Crystal record: La3Ni2CuZn12 (P-62m)

The starting structure is that of Mg4LaCu (P-62m), with the Cu on one of its sites replaced by Ni, and Mg replaced by Zn.

VASP relaxed the atoms and the lattice in PBE, with PBE PAW potentials (Ni_pv, Cu, Zn, La), a 520 eV cutoff, Gaussian smearing of 0.1 eV and 3×3×6 k-points along the computed cell's own vectors. The spins are collinear and spin–orbit coupling is left out, so no moment has an orbital part. An atom's moment is the part within a sphere round it, so the atoms' moments needn't add up to the cell's.

Computing times, on virtual CPUs of a shared server
Method | k-points | Work | Runs | Total CPU time
PBE (VASP) | 3×3×6 | 1 cell of 18 atoms, relaxed | 5 | 3 h
A total includes any relaxation, mostly from another method's geometry, and further runs for band edges, spin states, other properties or references, whose cells and meshes can differ.

The PBE formation energy is against the pure elements, each relaxed by the same method, and has no fitted corrections. In a test on known compounds, such values lay typically 0.05 eV per atom from measured enthalpies, and over 0.18 in one case of ten. It doesn't show whether the crystal is stable against other compounds.

Property | Method and value
Net spin moment of the 18-atom cell | PBE gives 0.00 μB
Formation energy | PBE gives −0.256 eV/atom
Volume | PBE gives 17.99 Å³ per atom

In PBE the state given has no atom with a moment of 0.1 μB or more, and no gap or one of under 0.1 eV. Its spins started with sizes of 1.5 μB on Ni. The crystal was first relaxed from a start with parallel spins, and one other pattern of signs was then tried at that geometry. That ended with much the same moments as the first. An order that wasn't tried may lie lower. The relaxation kept the symmetry of the atoms and their starting spins. Any distortions of under 0.02 Å were then averaged out.

The crystal is hexagonal, P-62m (No. 189), with a = 9.451 Å, c = 4.185 Å. These and the sites are of the conventional cell, and the computed one has 18 atoms.

Element | Site | Position | Spin moment in PBE (μB)
Ni | 2c | 1/3, 2/3, 0 | 0.00
Cu | 1a | 0, 0, 0 | 0.00
Zn | 6k | 0.2955, 0.4771, 1/2 | 0.00
Zn | 3g | 0, 0.1609, 1/2 | 0.00
Zn | 3f | 0, 0.7342, 0 | 0.00
La | 3f | 0, 0.3992, 0 | 0.00